Crystal record: RbNiP3O9 (P-6c2)

The starting structure is that of KCoP3O9 (P-6c2), with Co replaced by Ni, and K replaced by Rb.

Method
VASP relaxed the atoms and the lattice in PBE+U, with PBE PAW potentials (O, P, Ni_pv, Rb_sv), a 520 eV cutoff, Gaussian smearing of 0.05 eV, U = 6.2 eV on Ni d and 4×4×2 k-points along the computed cell's own vectors. r2SCAN was run once at that geometry, with no U, from the same starting spins. The spins are collinear and spin–orbit coupling is left out, so no moment has an orbital part. An atom's moment is the part within a sphere round it, so the atoms' moments needn't add up to the cell's. In a test, such moments on V to Ni lay typically 0.2 to 0.4 μB from measured ordered moments. In a test, a search of spin orders like the one below ended with antiparallel spins for three in four known antiferromagnets, and with parallel ones for seven in eight ferromagnets.

Computing times, on virtual CPUs of a shared server
Method | k-points | Work | Runs | Total CPU time
PBE+U (VASP) | 4×4×2 | 1 cell of 28 atoms, relaxed | 4 | 65 min
r2SCAN (VASP) | 4×4×2 | 1 cell of 28 atoms, fixed geometry | 1 | 41 min
A total includes any relaxation, mostly from another method's geometry, and further runs for band edges, spin states, other properties or references, whose cells and meshes can differ.

The PBE+U formation energy is against the pure elements, each relaxed by the same method but with no U on Ni. It includes the fitted corrections of Wang et al. (2021) that the Materials Project uses: −0.687 eV for each O and −2.541 eV for each Ni. In a test on known compounds, such values lay typically 0.05 eV per atom from measured enthalpies, and over 0.18 in one case of ten. It doesn't show whether the crystal is stable against other compounds.

Results
Net spin moment of the 28-atom cell: PBE+U gives 0.00 μB, r2SCAN gives 0.00 μB
Formation energy: PBE+U gives −2.510 eV/atom
Volume: PBE+U gives 14.08 Å³ per atom

In PBE+U the state given has antiparallel spins that cancel, and a gap at the computed k-points. Its spins started with sizes of 3 μB on Ni. The crystal was first relaxed from a start with parallel spins, and one other pattern of signs was then tried at that geometry. That lay 1 meV per atom of Ni below the first state, so it was relaxed in its turn and is the one given. The first had parallel spins, with a net moment of 4.00 μB for this cell. So small a difference leaves the true order open. The relaxation kept the symmetry of the atoms and their starting spins. Any distortions of under 0.02 Å were then averaged out.

Structure
The crystal is hexagonal (P-6c2). Its 28-atom cell in POSCAR format:
RbNiP3O9
1.0
6.7758 0 0
-3.3879 5.868 0
0 0 9.9143
O P Ni Rb
18 6 2 2
Direct
0.8176 0.0566 0.25
0.9434 0.761 0.25
0.239 0.1824 0.25
0.8176 0.761 0.75
0.9434 0.1824 0.75
0.239 0.0566 0.75
0.5948 0.6828 0.1199
0.3172 0.9119 0.1199
0.0881 0.4052 0.1199
0.5948 0.6828 0.3801
0.3172 0.9119 0.3801
0.0881 0.4052 0.3801
0.5948 0.9119 0.6199
0.3172 0.4052 0.6199
0.0881 0.6828 0.6199
0.5948 0.9119 0.8801
0.3172 0.4052 0.8801
0.0881 0.6828 0.8801
0.716 0.7841 0.25
0.2159 0.9319 0.25
0.0681 0.284 0.25
0.716 0.9319 0.75
0.2159 0.284 0.75
0.0681 0.7841 0.75
0.3333 0.6667 0
0.3333 0.6667 0.5
0.6667 0.3333 0.5
0.6667 0.3333 0

Spin moments in μB, in the same order of atoms:
PBE+U: 0.00 0.00 0.00 0.00 0.00 0.00 0.02 0.02 0.02 −0.02 −0.02 −0.02 −0.02 −0.02 −0.02 0.02 0.02 0.02 0.00 0.00 0.00 0.00 0.00 0.00 1.84 −1.84 0.00 0.00
r2SCAN: 0.00 0.00 0.00 0.00 0.00 0.00 0.02 0.02 0.02 −0.02 −0.02 −0.02 −0.02 −0.02 −0.02 0.02 0.02 0.02 0.00 0.00 0.00 0.00 0.00 0.00 1.77 −1.77 0.00 0.00